Relaxed structures: Co2NiGe2Si

In Co2NiGe2Si, every Co atom was replaced by Ru or Ir. Each began in the structure of Co2NiGe2Si, and the atoms and the lattice relaxed within its symmetry.

Ir2NiGe2Si (P3m1), held on the lattice of Co2NiGe2Si, relaxed in PBEsol (VASP):
{"group": "P3m1", "cell": {"a": 3.997, "c": 5.021}, "sites": [["Ge", "1b", "1/3", "2/3", 0.162], ["Ge", "1c", "2/3", "1/3", 0.8207], ["Ir", "1a", 0, 0, 0.0092], ["Ir", "1c", "2/3", "1/3", 0.3431], ["Ni", "1b", "1/3", "2/3", 0.6404], ["Si", "1a", 0, 0, 0.5245]]}
